Relaxed structures from a DFT study of Ga on Hf's site in HfZrO4 (Cmmm)

They can include metastable forms and reference structures, such as a clean host or a free molecule. Learned potentials proposed many of the starting structures, and made any amorphous part.

A periodic cell (GaHf11O48Zr12, charge +2, net moment 1 μB), relaxed in DD-RSH-CAM:
72
Lattice="6.855 -6.8707 0 -6.855 -6.8707 0 0 0 -9.7154" pbc="T T T"
O -1.325 -10.325 -9.683
O -2.188 -6.864 -9.713
O -5.682 -6.177 -8.923
O -0.069 -1.281 -8.237
O 0.388 -12.415 -8.087
Zr 0.025 -10.113 -8.106
O 3.409 -8.972 -8.113
O -3.453 -8.927 -8.137
O -0.019 -8.143 -8.106
Zr 3.411 -6.861 -8.108
O -0.031 -5.537 -8.104
O -3.416 -4.773 -8.099
O 3.41 -4.753 -8.103
Zr -0.003 -3.427 -8.132
Zr -3.263 -6.84 -7.961
O -1.315 -10.356 -6.535
Hf -3.436 -10.296 -6.495
O 1.329 -10.259 -6.485
Hf 3.425 -10.281 -6.481
O -4.744 -6.944 -6.495
O 2.128 -6.868 -6.475
O 4.803 -6.867 -6.517
Hf 0.077 -6.829 -6.455
O -1.325 -3.398 -6.489
O 1.319 -3.396 -6.501
O -2.069 -6.858 -6.444
Hf 0.002 -0.205 -6.423
O 0.036 -12.488 -4.908
Zr -0.003 -10.362 -4.875
O -3.415 -8.972 -4.868
O 3.441 -8.975 -4.852
O 0.02 -8.23 -4.896
Zr -3.518 -6.871 -4.878
Zr 3.498 -6.865 -4.867
O 0.039 -5.572 -4.852
O -3.447 -4.773 -4.881
O 3.43 -4.757 -4.882
Zr -0.012 -3.498 -4.861
O 0.022 -1.366 -4.822
Hf 0.086 -6.976 -3.261
O -2.042 -6.886 -3.336
O 2.128 -6.887 -3.272
O -1.34 -3.479 -3.253
O 1.331 -3.461 -3.256
Hf 3.426 -3.439 -3.258
Hf 0.026 -13.707 -3.196
O -1.328 -10.353 -3.245
O 1.309 -10.369 -3.236
Hf 3.413 -10.314 -3.248
O -4.708 -6.865 -3.203
O 4.782 -6.864 -3.236
Zr -3.178 -6.875 -1.794
O -0.04 -5.591 -1.662
Zr -0.02 -10.42 -1.602
O 3.423 -8.988 -1.637
O -3.448 -8.934 -1.613
O -0.042 -8.221 -1.611
Zr 3.409 -6.864 -1.647
O -3.457 -4.816 -1.604
O 3.425 -4.755 -1.634
Zr 0.006 -3.481 -1.648
O 0.02 -1.385 -1.638
O -0.046 -12.515 -1.536
Ga 6.489 -7.186 -0.194
O 1.324 -10.3 -0.001
Hf 3.432 -10.299 -0.012
O 2.076 -6.858 -0.017
O 4.706 -6.874 -0.015
Hf 0.015 -6.834 -0.039
O 1.325 -3.471 -0.019
O -1.335 -3.446 -0.03
Hf 3.425 -3.438 -0.009

A periodic cell (GaHf11O48Zr12, charge +1), relaxed in DD-RSH-CAM:
72
Lattice="6.855 -6.8707 0 -6.855 -6.8707 0 0 0 -9.7154" pbc="T T T"
O -1.32 -10.323 -9.685
O -2.223 -6.86 -9.708
O 4.768 -6.859 -9.709
O -5.478 -6.329 -9.021
O 0.397 -12.513 -8.189
O -0.143 -1.352 -8.151
Zr 0.06 -10.203 -8.122
O 3.42 -8.967 -8.107
O -3.48 -8.935 -8.129
O 0.007 -8.189 -8.11
Zr 3.415 -6.862 -8.112
O -0.023 -5.56 -8.109
O 3.417 -4.75 -8.106
O -3.403 -4.741 -8.083
Zr -0.009 -3.42 -8.114
Zr -3.428 -6.821 -8.027
O -1.309 -10.373 -6.543
Hf -3.43 -10.293 -6.498
O 1.339 -10.29 -6.48
Hf 3.441 -10.28 -6.475
O 2.108 -6.867 -6.479
O -2.126 -6.849 -6.503
Hf 0.028 -6.85 -6.473
O 4.78 -6.831 -6.511
O -1.325 -3.438 -6.467
O 1.329 -3.418 -6.49
Hf -0.007 -0.148 -6.463
O -4.767 -6.924 -6.435
O 0.012 -12.459 -4.877
Zr -0.006 -10.362 -4.876
O -3.398 -8.97 -4.871
O 3.44 -8.961 -4.854
O 0.002 -8.221 -4.889
Zr -3.474 -6.862 -4.889
Zr 3.474 -6.852 -4.872
O 0.025 -5.57 -4.858
O -3.432 -4.761 -4.865
O 3.425 -4.748 -4.872
Zr 0 -3.477 -4.854
O 0.01 -1.359 -4.849
Hf -3.426 -10.297 -3.252
O -1.332 -10.327 -3.251
O -2.041 -6.873 -3.305
O 1.319 -10.334 -3.243
Hf 3.419 -10.292 -3.245
Hf -6.83 -6.853 -3.19
O -4.714 -6.871 -3.216
Hf 0.096 -6.947 -3.25
O 2.138 -6.878 -3.25
O 4.782 -6.875 -3.247
O -1.332 -3.447 -3.243
O 1.336 -3.441 -3.242
Zr -3.216 -6.857 -1.788
O -0.056 -12.467 -1.591
Zr -0.018 -10.416 -1.614
O 3.448 -8.975 -1.627
O -3.447 -8.934 -1.609
O -0.045 -8.208 -1.616
Zr 3.471 -6.858 -1.627
O -0.025 -5.575 -1.644
O -3.447 -4.79 -1.619
O 3.443 -4.748 -1.632
Zr 0.006 -3.443 -1.627
O 0.025 -1.346 -1.572
Ga 6.616 -7.096 -0.086
Hf -3.424 -10.301 -0.006
O 1.341 -10.27 -0.026
Hf 0.011 -6.852 -0.031
O 2.092 -6.86 -0.024
O -1.331 -3.472 -0.024
O 1.329 -3.46 -0.007
Hf -3.417 -3.43 -0.009

A periodic cell (GaHf11O48Zr12, charge -1), relaxed in DD-RSH-CAM:
72
Lattice="6.855 -6.8707 0 -6.855 -6.8707 0 0 0 -9.7154" pbc="T T T"
Ga 0.001 -13.735 -9.713
O 0.002 -12.427 -8.142
Zr 0.001 -10.362 -8.108
O -3.437 -8.984 -8.095
O 3.438 -8.983 -8.096
O 0.001 -8.205 -8.098
Zr -3.488 -6.873 -8.119
Zr 3.488 -6.872 -8.117
O 0.001 -5.54 -8.099
O -3.437 -4.762 -8.095
O 3.438 -4.761 -8.095
Zr 0.001 -3.374 -8.109
O 0.001 -1.317 -8.139
O -1.33 -10.318 -6.478
O 1.332 -10.318 -6.479
O -4.759 -6.872 -6.47
O -2.106 -6.872 -6.488
Hf 0 -6.87 -6.494
O 2.108 -6.872 -6.488
O 4.759 -6.872 -6.469
Hf 6.854 -6.869 -6.522
Hf -3.427 -3.437 -6.48
O -1.33 -3.426 -6.479
O 1.332 -3.426 -6.479
Hf 3.429 -3.437 -6.479
O 0.001 -12.42 -4.86
Zr 0.001 -10.322 -4.858
O -3.418 -8.982 -4.858
O 3.42 -8.982 -4.858
O 0.001 -8.204 -4.857
Zr -3.406 -6.873 -4.859
Zr 3.407 -6.872 -4.857
O 0 -5.542 -4.858
O -3.418 -4.763 -4.859
O 3.42 -4.763 -4.858
Zr 0.001 -3.423 -4.859
O 0.001 -1.325 -4.858
O -1.33 -10.319 -3.238
O 1.331 -10.319 -3.237
O -4.757 -6.871 -3.247
O -2.107 -6.872 -3.228
Hf 0.002 -6.872 -3.223
O 2.108 -6.872 -3.228
O 4.761 -6.871 -3.247
Hf -3.427 -3.437 -3.237
O -1.33 -3.427 -3.239
O 1.331 -3.427 -3.239
Hf 3.428 -3.437 -3.237
Hf 0.003 -0.003 -3.191
O 0 -12.429 -1.572
Zr 0 -10.364 -1.607
O -3.436 -8.984 -1.621
O 3.439 -8.984 -1.621
O 0.001 -8.206 -1.619
Zr -3.486 -6.873 -1.597
Zr 3.489 -6.872 -1.596
O 0 -5.54 -1.618
O -3.436 -4.761 -1.62
O 3.438 -4.761 -1.621
Zr 0.001 -3.378 -1.608
O 0 -1.317 -1.58
O -1.335 -10.295 0
O 1.336 -10.295 -0.001
O -4.808 -6.872 0
O -2.121 -6.872 0
Hf 0.001 -6.87 0.001
O 2.123 -6.873 -0.001
O 4.809 -6.872 -0.001
Hf -3.427 -3.437 0
O -1.334 -3.449 -0.001
O 1.336 -3.449 0
Hf 3.428 -3.437 0

A periodic cell (GaHf11O48Zr12, charge -2, net moment 1 μB), relaxed in DD-RSH-CAM:
72
Lattice="6.855 -6.8707 0 -6.855 -6.8707 0 0 0 -9.7154" pbc="T T T"
O -2.089 -6.874 -9.714
O 4.797 -6.872 -9.712
O 0.012 -12.41 -8.099
Zr 0.007 -10.37 -8.102
O -3.43 -8.987 -8.094
O 3.439 -8.987 -8.095
O 0.009 -8.207 -8.096
Zr -3.488 -6.874 -8.133
Zr 3.488 -6.874 -8.129
O 0.009 -5.54 -8.096
O -3.429 -4.76 -8.094
O 3.439 -4.759 -8.095
Zr 0.007 -3.369 -8.102
O 0.011 -1.338 -8.092
Hf -3.423 -10.308 -6.479
O -1.332 -10.299 -6.474
O 1.344 -10.299 -6.472
Hf -6.851 -6.873 -6.518
O -4.75 -6.872 -6.463
O -2.093 -6.873 -6.475
Hf 0.004 -6.872 -6.492
O 2.105 -6.873 -6.477
O 4.762 -6.872 -6.469
Hf -3.422 -3.438 -6.479
O -1.331 -3.448 -6.474
O 1.343 -3.449 -6.472
O 0.006 -12.406 -4.859
Zr 0.007 -10.325 -4.859
O -3.426 -8.985 -4.857
O 3.437 -8.985 -4.859
O 0.007 -8.205 -4.857
Zr -3.402 -6.874 -4.859
Zr 3.416 -6.874 -4.858
O 0.006 -5.542 -4.858
O -3.425 -4.761 -4.858
O 3.438 -4.762 -4.859
Zr 0.007 -3.421 -4.859
O 0.006 -1.339 -4.858
O 4.761 -6.872 -3.255
Hf -3.422 -10.31 -3.238
O -1.331 -10.299 -3.245
O 1.344 -10.3 -3.241
Hf -6.848 -6.875 -3.196
O -4.75 -6.871 -3.247
O -2.093 -6.873 -3.24
Hf 0.007 -6.873 -3.224
O 2.106 -6.873 -3.239
Hf -3.419 -3.437 -3.237
O -1.331 -3.45 -3.246
O 1.343 -3.448 -3.242
O -0.001 -12.41 -1.617
Zr 0.005 -10.371 -1.614
O -3.427 -8.988 -1.622
O 3.442 -8.986 -1.621
O 0.005 -8.208 -1.621
Zr -3.477 -6.874 -1.583
Zr 3.499 -6.873 -1.586
O 0.005 -5.54 -1.62
O -3.426 -4.759 -1.622
O 3.442 -4.76 -1.621
Zr 0.005 -3.372 -1.613
O -0.001 -1.339 -1.627
Ga 0.002 -13.732 0
Hf -3.421 -10.308 0
O -1.332 -10.308 0.001
O 1.346 -10.307 -0.001
O -4.785 -6.872 -0.003
Hf 0.004 -6.871 0
O 2.101 -6.874 -0.003
Hf -3.419 -3.438 0
O -1.331 -3.438 0.001
O 1.345 -3.439 -0.001

A periodic cell (GaHf11O48Zr12, charge -3), relaxed in DD-RSH-CAM:
72
Lattice="6.855 -6.8707 0 -6.855 -6.8707 0 0 0 -9.7154" pbc="T T T"
Zr 0.001 -10.324 -8.085
O -3.423 -8.99 -8.093
O 3.423 -8.99 -8.093
O 0.002 -8.183 -8.086
Zr -3.424 -6.872 -8.118
Zr 3.422 -6.872 -8.118
O 0.001 -5.561 -8.086
O -3.423 -4.754 -8.093
O 3.423 -4.755 -8.093
Zr 0.001 -3.421 -8.085
O 0.005 -12.255 -7.801
O 0.005 -1.489 -7.802
O -1.35 -10.218 -6.452
O 1.352 -10.217 -6.45
O -4.728 -6.873 -6.477
Hf 0 -6.872 -6.472
O 4.73 -6.872 -6.479
O -1.35 -3.525 -6.452
O 1.352 -3.527 -6.451
Hf -3.427 -3.437 -6.474
Hf 3.428 -3.436 -6.474
Hf 0 -0.001 -6.491
O -2.083 -6.872 -6.448
O 2.084 -6.872 -6.448
O 0.001 -12.39 -4.858
Zr 0.001 -10.322 -4.858
O -3.473 -8.981 -4.858
O 3.475 -8.981 -4.858
O 0.001 -8.196 -4.858
Zr -3.426 -6.872 -4.858
Zr 3.428 -6.872 -4.858
O 0.001 -5.548 -4.858
O -3.473 -4.763 -4.858
O 3.475 -4.764 -4.858
Zr 0.001 -3.422 -4.858
O 0.001 -1.355 -4.858
O -1.35 -10.217 -3.265
O 1.352 -10.218 -3.264
O -2.083 -6.872 -3.268
O 2.085 -6.872 -3.268
O -1.35 -3.526 -3.265
O 1.352 -3.525 -3.264
O -4.728 -6.872 -3.237
Hf 0.001 -6.872 -3.244
O 4.729 -6.873 -3.239
Hf -3.426 -3.436 -3.242
Hf 3.429 -3.437 -3.242
Hf 0.002 -0.002 -3.226
O -0.003 -12.255 -1.915
O -0.003 -1.488 -1.912
Zr 0.001 -10.324 -1.631
O -3.421 -8.99 -1.623
O 3.424 -8.99 -1.623
O 0 -8.183 -1.63
Zr -3.42 -6.872 -1.598
Zr 3.426 -6.872 -1.598
O 0 -5.561 -1.631
O -3.422 -4.755 -1.623
O 3.425 -4.754 -1.623
Zr 0.001 -3.42 -1.631
O -1.335 -10.309 0.001
O 1.337 -10.309 -0.001
O -4.564 -6.873 -0.001
O -2.041 -6.872 0.001
Hf 0.001 -6.872 0
O 2.042 -6.872 -0.001
O 4.565 -6.873 0
Hf -3.427 -3.437 0
O -1.336 -3.435 0.001
O 1.337 -3.435 -0.001
Hf 3.428 -3.437 0
Ga 0.001 -0.004 -0.002

A periodic cell (GaHf11O48Zr12, net moment 1 μB), relaxed in DD-RSH-CAM:
72
Lattice="6.855 -6.8707 0 -6.855 -6.8707 0 0 0 -9.7154" pbc="T T T"
Ga 0.001 -13.623 -9.651
O -1.33 -10.29 -9.712
O 1.332 -10.29 -9.712
O -2.121 -6.887 -9.713
Hf 0.001 -6.942 -9.686
O 2.123 -6.886 -9.714
O 0.001 -12.406 -8.123
Zr 0.001 -10.341 -8.097
O -3.447 -8.984 -8.093
O 3.449 -8.984 -8.093
O 0.001 -8.198 -8.071
Zr -3.489 -6.876 -8.116
Zr 3.491 -6.875 -8.116
O 0.002 -5.536 -8.122
O -3.438 -4.764 -8.101
O 3.44 -4.764 -8.101
Zr 0.001 -3.363 -8.117
O 0.001 -1.3 -8.149
O -1.332 -10.311 -6.476
O 1.334 -10.311 -6.476
O -4.763 -6.869 -6.47
O -2.109 -6.86 -6.486
O 2.112 -6.86 -6.486
O 4.766 -6.87 -6.47
Hf 0.001 -6.811 -6.495
Hf -3.423 -3.444 -6.479
O -1.32 -3.419 -6.478
O 1.322 -3.419 -6.477
Hf 3.425 -3.444 -6.478
Hf 0.001 -0.026 -6.544
O 0.001 -12.39 -4.887
Zr 0.001 -10.271 -4.871
O -3.423 -8.983 -4.859
O 3.426 -8.983 -4.859
O 0.001 -8.191 -4.879
Zr -3.403 -6.876 -4.862
Zr 3.405 -6.876 -4.862
O -3.418 -4.766 -4.85
O 3.42 -4.766 -4.85
Zr 0.001 -3.396 -4.851
O 0.001 -5.531 -4.837
O 0.001 -1.298 -4.848
Hf 0.001 -13.603 -3.297
Hf -3.423 -10.301 -3.236
O -1.325 -10.325 -3.242
O 1.327 -10.326 -3.242
Hf 3.425 -10.301 -3.235
O -4.785 -6.888 -3.23
O -2.105 -6.882 -3.232
Hf 0.001 -6.924 -3.25
O 2.107 -6.882 -3.233
O 4.787 -6.888 -3.23
O -1.321 -3.419 -3.212
O 1.323 -3.42 -3.212
O 0.001 -12.438 -1.569
Zr 0.001 -10.36 -1.606
O -3.432 -8.98 -1.62
O 3.434 -8.98 -1.62
O 0.001 -8.223 -1.621
Zr -3.474 -6.87 -1.599
Zr 3.476 -6.87 -1.599
O 0.001 -5.602 -1.615
O -3.428 -4.763 -1.621
O 3.431 -4.763 -1.621
Zr 0.001 -3.613 -1.611
O 0.001 -1.31 -1.501
Hf -3.422 -10.302 -0.001
Hf 3.425 -10.302 -0.001
O -4.83 -6.878 -0.015
O 4.832 -6.878 -0.015
O -1.327 -3.451 -0.024
O 1.329 -3.45 -0.024
